Relaxed structures: PtAg2

In PtAg2, every Ag atom was replaced by Rh, Cd or Au. Each began in the structure of PtAg2, and the atoms and the lattice relaxed within its symmetry.

PtAg2 (Cmcm), relaxed in r2SCAN:
{"group": "Cmcm", "cell": {"a": 8.514, "b": 4.994, "c": 4.671}, "sites": [["Ag", "8g", 0.1638, 0.3425, 0.75], ["Pt", "4c", 0, 0.1451, 0.25]]}

PtAg2 (Cmcm), relaxed in PBEsol:
{"group": "Cmcm", "cell": {"a": 8.435, "b": 4.931, "c": 4.63}, "sites": [["Ag", "8g", 0.1641, 0.3412, 0.75], ["Pt", "4c", 0, 0.1479, 0.25]]}

PtRh2 (Cmcm), relaxed in PBEsol:
{"group": "Cmcm", "cell": {"a": 8.103, "b": 4.674, "c": 4.459}, "sites": [["Pt", "4c", 0, 0.1703, 0.75], ["Rh", "8g", 0.1679, 0.3337, 0.25]]}

PtCd2 (Cmcm), relaxed in PBEsol:
{"group": "Cmcm", "cell": {"a": 8.734, "b": 5.046, "c": 4.789}, "sites": [["Cd", "8g", 0.1614, 0.3181, 0.75], ["Pt", "4c", 0, 0.1758, 0.25]]}

PtAu2 (Cmcm), relaxed in r2SCAN:
{"group": "Cmcm", "cell": {"a": 8.506, "b": 4.946, "c": 4.786}, "sites": [["Au", "8g", 0.1642, 0.3388, 0.75], ["Pt", "4c", 0, 0.1516, 0.25]]}

PtAu2 (Cmcm), relaxed in PBEsol:
{"group": "Cmcm", "cell": {"a": 8.453, "b": 4.896, "c": 4.739}, "sites": [["Au", "8g", 0.1645, 0.3366, 0.75], ["Pt", "4c", 0, 0.155, 0.25]]}

PtCd2 (Cmcm), held on the lattice of PtAg2, relaxed in r2SCAN:
{"group": "Cmcm", "cell": {"a": 8.514, "b": 4.994, "c": 4.671}, "sites": [["Cd", "8g", 0.1627, 0.3232, 0.75], ["Pt", "4c", 0, 0.1736, 0.25]]}

PtCd2 (Cmcm), held on the lattice of PtAg2, relaxed in PBEsol:
{"group": "Cmcm", "cell": {"a": 8.435, "b": 4.931, "c": 4.63}, "sites": [["Cd", "8g", 0.1632, 0.3251, 0.75], ["Pt", "4c", 0, 0.1719, 0.25]]}
